Crystal record: NaLaSi4 (Pmmm)

NaLaSi4 was built from RbLaSi4 (Pmmm; itself made from BaSi2 by substitution) by replacing Rb by Na.

The geometry is from PBEsol (GPAW, 500 eV cutoff) under symmetry constraints. Values from the machine-learned potential PET-OMat-S follow a separate relaxation.

Computing times, on virtual CPUs of a shared server
Method | k-points | One run
PBEsol (GPAW) | 9×8×4 | 1.8 min on 2 CPUs
PET-OMat-S | n/a | under 1 s on 1 CPU
One run is the wall time to compute the 6-atom cell from scratch, at fixed geometry with those k-points, plus any analysis of its bands, orbitals and charges, which differs between methods.

The cell's proportions changed by 38% as it relaxed. A machine-learned potential finds that this structure, once disturbed, distorts and gains at least 25 meV per atom. The density of states is a broadened average over interpolated bands, and can be 20% or more from the value at the Fermi level itself.

Formation energy (eV/atom): PBEsol gives −0.257, PET-OMat-S gives −0.229
Volume per atom (Å³): PBEsol gives 20.78, PET-OMat-S gives 21.61
Density of states at E_F (states/eV per atom): PBEsol gives 0.53

It has no band gap in PBEsol, and the states at the Fermi level are mainly Si p and Si s.

At 0 K, PET-OMat-S finds it unstable, with imaginary vibration at the zone centre (down to 67i cm⁻¹).

The crystal is orthorhombic (Pmmm). Its primitive cell in extended XYZ format, in Å:
6
Lattice="4.1228 0 0 0 4.3924 0 0 0 6.8849" pbc="T T T"
Si 2.061 2.196 5.724
Si 0 2.196 4.611
Si 0 2.196 2.274
Si 2.061 2.196 1.161
Na 2.061 0 3.442
La 0 0 0